Bi4Se3Te3 (P2/m)

Bi4Se3Te3 was built from Sb4Se3Te3 (P2/m; itself made from Sb2Te3 by substitution) by replacing Sb by Bi.

How was it computed?
We optimised the atoms and lattice with plane-wave PBE+D3(BJ) in VASP, keeping the symmetry. We then ran the hybrid HSEsol (VASP) on the result. For comparison we relaxed it with the machine-learned potential PET-OMAD-S+D3(BJ).

Computing times, on virtual CPUs of a shared server
Method | k-points | One run
PBE+D3(BJ) (VASP) | 6×4×3 | 3 min on 2 CPUs
r2SCAN+D3(BJ) (VASP) | 6×4×3 | 4 min on 2 CPUs
HSEsol (VASP) | 4×2×2 | 11 min on 2 CPUs
PET-OMAD-S+D3(BJ) | n/a | under 1 s on 1 CPU
One run is the wall time to compute the 10-atom cell from scratch, at fixed geometry with those k-points, plus any analysis of its bands, orbitals and charges, which differs between methods.

Spin-orbit coupling is left out of the properties listed below, though the crystal holds Bi and Te.

What does the calculation predict?
Band gap (eV): PBE+D3(BJ) gives 0.17, HSEsol gives 0.48
Formation energy (eV/atom): PBE+D3(BJ) gives −0.307, PET-OMAD-S+D3(BJ) gives −0.296
Volume per atom (Å³): PBE+D3(BJ) gives 30.94, PET-OMAD-S+D3(BJ) gives 29.04
Bulk modulus (GPa): PET-OMAD-S+D3(BJ) gives 44

The PBE+D3(BJ) gap is so narrow that the bands may be crossed or inverted.

What has been measured?
A sample of this composition has been made, with a cell that fits R-3m (Sharma et al., 2020).

What is known of its stability?
At 0 K, PET-OMAD-S+D3(BJ) finds no imaginary vibration in a supercell of 80 atoms.

Where are the atoms?
data_Bi4Se3Te3
_symmetry_space_group_name_H-M 'P2/m'
_symmetry_Int_Tables_number 10
_cell_length_a 7.39
_cell_length_b 4.267
_cell_length_c 10.094
_cell_angle_alpha 90
_cell_angle_beta 103.57
_cell_angle_gamma 90
loop_
_atom_site_label
_atom_site_fract_x
_atom_site_fract_y
_atom_site_fract_z
Se1 0 0 0
Se2 0.2837 0.5 0.3631
Bi1 0.3868 0 0.2035
Bi2 0.0917 0.5 0.8019
Te1 0.2135 0 0.6245
Te2 0.5 0.5 0

Bi has 3 Se at 2.88 to 3.11 and 3 Te at 3.05 to 3.21 Å.